Computed properties of Ba2YTaO6 (P4/mmm)

This crystal was modelled from Ba2YBiO6 (Fm-3m) by rearranging the Y and Bi atoms into a pattern of space group P4/mmm, then replacing Bi by Ta.

Quantum ESPRESSO relaxed the cell in PBEsol, with PseudoDojo 0.4.1 norm-conserving PBEsol pseudopotentials, cutoffs of 80 Ry for the orbitals and 320 Ry for the density, and Gaussian smearing of 0.02 eV. That geometry also served for the hybrid HSEsol (VASP) and LDA (VASP). A copy was also relaxed with the machine-learned potential MACE-MPA-0+D3(BJ).

Computing times, on virtual CPUs of a shared server
Method | k-points | One run
PBEsol (Quantum ESPRESSO) | 4×4×6 | 2.9 min on 2 CPUs
LDA (VASP) | 4×4×6 | not given
TPSS (VASP) | 4×4×6 | not given
HSEsol (VASP) | 2×2×3 | not given
MACE-MPA-0+D3(BJ) | n/a | under 1 s on 1 CPU
One run is the wall time to compute the 10-atom cell from scratch, at fixed geometry with those k-points, plus any analysis of its bands, orbitals and charges, which differs between methods.

A machine-learned potential finds that this structure, once disturbed, distorts and gains at least 12 meV per atom.

The crystal is tetragonal, P4/mmm (No. 123), with a = 5.955 Å, c = 4.212 Å. Its sites are O 4j (0.268, 0.268, 0), 1b (0, 0, 1/2), 1d (1/2, 1/2, 1/2); Y 1a (0, 0, 0); Ta 1c (1/2, 1/2, 0); Ba 2e (0, 1/2, 1/2). Y has 6 O at 2.11 to 2.25 Å; Ta has 6 O at 1.96 to 2.11 Å.

Property | Method and value
Band gap (eV) | PBEsol gives 2.51, HSEsol gives 4.01, LDA gives 2.41
Formation energy (eV/atom) | PBEsol gives −3.216, MACE-MPA-0+D3(BJ) gives −3.333
Volume per atom (Å³) | PBEsol gives 14.93, MACE-MPA-0+D3(BJ) gives 15.37
Bulk modulus (GPa) | MACE-MPA-0+D3(BJ) gives 137
Harmonic-mean electron mass (m_e) | LDA gives 0.566

In PBEsol the gap is nearly direct; the valence edge is mainly O p and Y p; the conduction edge is mainly Ta d.

A sample of this composition has been made, with a cell that fits Fm-3m (Oliveira et al., 2019).

At 0 K, MACE-MPA-0+D3(BJ) finds it unstable, with imaginary vibration at the zone centre (down to 176i cm⁻¹).